Computed properties of Zr3IrSi4 (Pmc21)

Zr3IrSi4 was modelled from Ti3IrSi4 (Pmc21; itself made from TiSi by substitution) by replacing Ti by Zr.

Method
VASP relaxed the cell in PBE, with PBE PAW potentials (Si, Zr_sv, Ir), a 450 eV cutoff, Gaussian smearing of 0.1 eV. A copy was also relaxed with the machine-learned potential PET-OMat-S.

Computing times, on virtual CPUs of a shared server
Method | k-points | One run
PBE (VASP) | 9×3×5 | not given
r2SCAN (Quantum ESPRESSO) | 9×3×5 | 3.7 min on 12 CPUs
PET-OMat-S | n/a | under 1 s on 1 CPU
One run is the wall time to compute the 16-atom cell from scratch, at fixed geometry with those k-points, plus any analysis of its bands, orbitals and charges, which differs between methods.

The density of states is a broadened average over interpolated bands, and can be 20% or more from the value at the Fermi level itself.

Structure
data_Zr3IrSi4
_symmetry_space_group_name_H-M 'Pmc21'
_symmetry_Int_Tables_number 26
_cell_length_a 3.871
_cell_length_b 10.305
_cell_length_c 6.696
_cell_angle_alpha 90
_cell_angle_beta 90
_cell_angle_gamma 90
loop_
_atom_site_label
_atom_site_fract_x
_atom_site_fract_y
_atom_site_fract_z
Si1 0.5 0.7076 0.0167
Si2 0 0.0456 0.9691
Si3 0.5 0.192 0.0726
Si4 0 0.4349 0.4457
Zr1 0.5 0.0584 0.6931
Zr2 0 0.6907 0.327
Zr3 0.5 0.4487 0.1615
Ir1 0 0.1928 0.3142

Stability
At 0 K, PET-OMat-S finds it unstable, with imaginary vibration in a supercell of 64 atoms (down to 104i cm⁻¹).

Properties
Property | Method and value
Formation energy (eV/atom) | PBE gives −0.709, PET-OMat-S gives −0.721
Volume per atom (Å³) | PBE gives 16.69, PET-OMat-S gives 16.66
Bulk modulus (GPa) | PET-OMat-S gives 148
Density of states within 0.4 eV of E_F (states/eV per atom) | PBE gives 0.48

It has no band gap in PBE.